Relaxed structures: MnCO3

Biaxial strain was applied to MnCO3 in the (0001) plane. Positive strain is tensile. The atoms and the rest of the lattice relaxed, so that the only stress is the imposed one.

MnCO3 (R-3c), spin-polarized, relaxed in PBE (VASP):
{"group": "R-3c", "cell": {"a": 4.806, "c": 15.759}, "sites": [["C", "6a", 0, 0, 0.25], ["Mn", "6b", 0, 0, 0], ["O", "18e", 0, 0.2705, 0.25]]}

MnCO3 (R-3c), -1% biaxial strain in the (0001) plane, spin-polarized, relaxed in PBE (VASP):
{"group": "R-3c", "cell": {"a": 4.757, "c": 15.94}, "sites": [["C", "6a", 0, 0, 0.25], ["Mn", "6b", 0, 0, 0], ["O", "18e", 0, 0.273, 0.75]]}

MnCO3 (R-3c), -2% biaxial strain in the (0001) plane, spin-polarized, relaxed in PBE (VASP):
{"group": "R-3c", "cell": {"a": 4.709, "c": 16.124}, "sites": [["C", "6a", 0, 0, 0.25], ["Mn", "6b", 0, 0, 0], ["O", "18e", 0, 0.2755, 0.75]]}

MnCO3 (R-3c), -3% biaxial strain in the (0001) plane, spin-polarized, relaxed in PBE (VASP):
{"group": "R-3c", "cell": {"a": 4.661, "c": 16.314}, "sites": [["C", "6a", 0, 0, 0.25], ["Mn", "6b", 0, 0, 0], ["O", "18e", 0, 0.2781, 0.25]]}

MnCO3 (R-3c), -3% biaxial strain in the (0001) plane, other dimensions held, spin-polarized, relaxed in PBE (VASP):
{"group": "R-3c", "cell": {"a": 4.661, "c": 15.754}, "sites": [["C", "6a", 0, 0, 0.25], ["Mn", "6b", 0, 0, 0], ["O", "18e", 0, 0.2776, 0.25]]}
